Relaxed structures: SiC

In SiC, every Si atom was replaced by Ge or Sn. Each began in the structure of SiC, and the atoms and the lattice relaxed within its symmetry.

SiC (P-4m2), relaxed in LAK (VASP):
{"group": "P-4m2", "cell": {"a": 2.927, "c": 9.911}, "sites": [["C", "1b", 0.5, 0.5, 0], ["C", "1c", 0.5, 0.5, 0.5], ["C", "2g", 0, 0.5, 0.0896], ["Si", "2e", 0, 0, 0.2063], ["Si", "2g", 0, 0.5, 0.6148]]}

GeC (P-4m2), unstable to distortion according to a learned potential, relaxed in r2SCAN (VASP):
{"group": "P-4m2", "cell": {"a": 3.217, "c": 9.661}, "sites": [["C", "1b", 0.5, 0.5, 0], ["C", "1c", 0.5, 0.5, 0.5], ["C", "2g", 0, 0.5, 0.0853], ["Ge", "2e", 0, 0, 0.2], ["Ge", "2g", 0, 0.5, 0.6187]]}

GeC (P-4m2), unstable to distortion according to a learned potential, relaxed in PBEsol (GPAW) (doubtful: it relaxed to a cell whose proportions differ from the given one's by over 8%):
{"group": "P-4m2", "cell": {"a": 3.114, "c": 10.164}, "sites": [["C", "1b", 0.5, 0.5, 0], ["C", "1c", 0.5, 0.5, 0.5], ["C", "2g", 0, 0.5, 0.0802], ["Ge", "2e", 0, 0, 0.1968], ["Ge", "2g", 0, 0.5, 0.6161]]}

GeC (P-4m2), unstable to distortion according to a learned potential, relaxed in LAK (VASP):
{"group": "P-4m2", "cell": {"a": 3.273, "c": 9.773}, "sites": [["C", "1b", 0.5, 0.5, 0], ["C", "1c", 0.5, 0.5, 0.5], ["C", "2g", 0, 0.5, 0.087], ["Ge", "2e", 0, 0, 0.2016], ["Ge", "2g", 0, 0.5, 0.6189]]}

SnC (P-4m2), unstable to distortion according to a learned potential, relaxed in r2SCAN (VASP):
{"group": "P-4m2", "cell": {"a": 2.929, "c": 16.66}, "sites": [["C", "1b", 0.5, 0.5, 0], ["C", "1c", 0.5, 0.5, 0.5], ["C", "2g", 0, 0.5, 0.0496], ["Sn", "2e", 0, 0, 0.1558], ["Sn", "2g", 0, 0.5, 0.5985]]}

SnC (P-4m2), unstable to distortion according to a learned potential, relaxed in PBEsol (GPAW):
{"group": "P-4m2", "cell": {"a": 2.897, "c": 16.056}, "sites": [["C", "1b", 0.5, 0.5, 0], ["C", "1c", 0.5, 0.5, 0.5], ["C", "2g", 0, 0.5, 0.0504], ["Sn", "2e", 0, 0, 0.1617], ["Sn", "2g", 0, 0.5, 0.6033]]}

SnC (P-4m2), unstable to distortion according to a learned potential, relaxed in LAK (VASP):
{"group": "P-4m2", "cell": {"a": 2.98, "c": 17.187}, "sites": [["C", "1b", 0.5, 0.5, 0], ["C", "1c", 0.5, 0.5, 0.5], ["C", "2g", 0, 0.5, 0.0487], ["Sn", "2e", 0, 0, 0.1515], ["Sn", "2g", 0, 0.5, 0.5945]]}

SnC (P-4m2), unstable to distortion according to a learned potential, relaxed in MS-B86bl (VASP):
{"group": "P-4m2", "cell": {"a": 2.906, "c": 16.687}, "sites": [["C", "1b", 0.5, 0.5, 0], ["C", "1c", 0.5, 0.5, 0.5], ["C", "2g", 0, 0.5, 0.0493], ["Sn", "2e", 0, 0, 0.1577], ["Sn", "2g", 0, 0.5, 0.6015]]}

GeC (P-4m2), held on the lattice of SiC, relaxed in r2SCAN (VASP):
{"group": "P-4m2", "cell": {"a": 2.919, "c": 9.913}, "sites": [["C", "1b", 0.5, 0.5, 0], ["C", "1c", 0.5, 0.5, 0.5], ["C", "2g", 0, 0.5, 0.0815], ["Ge", "2e", 0, 0, 0.2015], ["Ge", "2g", 0, 0.5, 0.6178]]}

GeC (P-4m2), held on the lattice of SiC, relaxed in PBEsol (GPAW):
{"group": "P-4m2", "cell": {"a": 2.9, "c": 9.988}, "sites": [["C", "1b", 0.5, 0.5, 0], ["C", "1c", 0.5, 0.5, 0.5], ["C", "2g", 0, 0.5, 0.0787], ["Ge", "2e", 0, 0, 0.2005], ["Ge", "2g", 0, 0.5, 0.6182]]}

GeC (P-4m2), held on the lattice of SiC, relaxed in LAK (VASP):
{"group": "P-4m2", "cell": {"a": 2.927, "c": 9.912}, "sites": [["C", "1b", 0.5, 0.5, 0], ["C", "1c", 0.5, 0.5, 0.5], ["C", "2g", 0, 0.5, 0.0807], ["Ge", "2e", 0, 0, 0.2016], ["Ge", "2g", 0, 0.5, 0.6187]]}

GeC (P-4m2), held on the lattice of SiC, relaxed in MS-B86bl (VASP):
{"group": "P-4m2", "cell": {"a": 2.917, "c": 9.972}, "sites": [["C", "1b", 0.5, 0.5, 0], ["C", "1c", 0.5, 0.5, 0.5], ["C", "2g", 0, 0.5, 0.0812], ["Ge", "2e", 0, 0, 0.2016], ["Ge", "2g", 0, 0.5, 0.6181]]}
